Relaxed structures: Ga4AlAsPSb3

A uniaxial stress strained Ga4AlAsPSb3 along [001]. Positive strain is tensile. Indices refer to the conventional cell of the ordered crystal (Cm). The atoms and the rest of the lattice relaxed, so that the only stress is the imposed one.

Ga4AlAsPSb3 (Cm), -3% uniaxial strain along [001], relaxed in PBE:
{"group": "Cm", "cell": {"a": 13.945, "b": 4.255, "c": 10.045, "beta": 118.62}, "sites": [["Al", "2a", 0.1687, 0, 0.7817], ["As", "2a", 0.0799, 0.5, 0.645], ["Ga", "2a", 0.1038, 0.5, 0.4147], ["Ga", "2a", 0.2851, 0.5, 0.218], ["Ga", "2a", 0.3814, 0, 0.578], ["Ga", "2a", 0.4782, 0.5, 0.9959], ["P", "2a", 0.2894, 0.5, 0.4561], ["Sb", "2a", 0.1841, 0, 0.0546], ["Sb", "2a", 0.3753, 0, 0.8363], ["Sb", "2a", 0.4906, 0.5, 0.2644]]}

Ga4AlAsPSb3 (Cm), -1.5% uniaxial strain along [001], relaxed in PBE:
{"group": "Cm", "cell": {"a": 13.96, "b": 4.241, "c": 10.2, "beta": 119.06}, "sites": [["Al", "2a", 0.3001, 0.5, 0.2171], ["As", "2a", 0.3891, 0, 0.3558], ["Ga", "2a", 0.0878, 0.5, 0.4213], ["Ga", "2a", 0.1843, 0, 0.7809], ["Ga", "2a", 0.3658, 0, 0.5846], ["Ga", "2a", 0.4909, 0.5, 0.003], ["P", "2a", 0.1801, 0, 0.5449], ["Sb", "2a", 0.0936, 0.5, 0.1646], ["Sb", "2a", 0.285, 0.5, 0.9462], ["Sb", "2a", 0.4789, 0.5, 0.7369]]}

Ga4AlAsPSb3 (Cm), +1.5% uniaxial strain along [001], relaxed in PBE:
{"group": "Cm", "cell": {"a": 14.003, "b": 4.217, "c": 10.511, "beta": 119.91}, "sites": [["Al", "2a", 0.2994, 0.5, 0.2151], ["As", "2a", 0.3886, 0, 0.357], ["Ga", "2a", 0.0877, 0.5, 0.4201], ["Ga", "2a", 0.1845, 0, 0.7789], ["Ga", "2a", 0.3665, 0, 0.5836], ["Ga", "2a", 0.4907, 0.5, 0.0013], ["P", "2a", 0.1807, 0, 0.5466], ["Sb", "2a", 0.0931, 0.5, 0.1662], ["Sb", "2a", 0.2847, 0.5, 0.9472], ["Sb", "2a", 0.4795, 0.5, 0.7391]]}

Ga4AlAsPSb3 (Cm), +3% uniaxial strain along [001], relaxed in PBE:
{"group": "Cm", "cell": {"a": 14.036, "b": 4.206, "c": 10.666, "beta": 120.31}, "sites": [["Al", "2a", 0.2991, 0.5, 0.2144], ["As", "2a", 0.3884, 0, 0.3575], ["Ga", "2a", 0.0876, 0.5, 0.4197], ["Ga", "2a", 0.1845, 0, 0.778], ["Ga", "2a", 0.3667, 0, 0.5831], ["Ga", "2a", 0.4906, 0.5, 0.0006], ["P", "2a", 0.1809, 0, 0.5473], ["Sb", "2a", 0.0929, 0.5, 0.1668], ["Sb", "2a", 0.2847, 0.5, 0.9477], ["Sb", "2a", 0.4798, 0.5, 0.7401]]}

Ga4AlAsPSb3 (Cm), +3% uniaxial strain along [001], other dimensions held, relaxed in PBE:
{"group": "Cm", "cell": {"a": 14.079, "b": 4.228, "c": 10.666, "beta": 120.2}, "sites": [["Al", "2a", 0.1701, 0, 0.7853], ["As", "2a", 0.0807, 0.5, 0.6427], ["Ga", "2a", 0.1024, 0.5, 0.4166], ["Ga", "2a", 0.2846, 0.5, 0.2217], ["Ga", "2a", 0.3815, 0, 0.5803], ["Ga", "2a", 0.4786, 0.5, 0.9992], ["P", "2a", 0.2882, 0.5, 0.4527], ["Sb", "2a", 0.1844, 0, 0.0525], ["Sb", "2a", 0.3763, 0, 0.8336], ["Sb", "2a", 0.4894, 0.5, 0.2602]]}
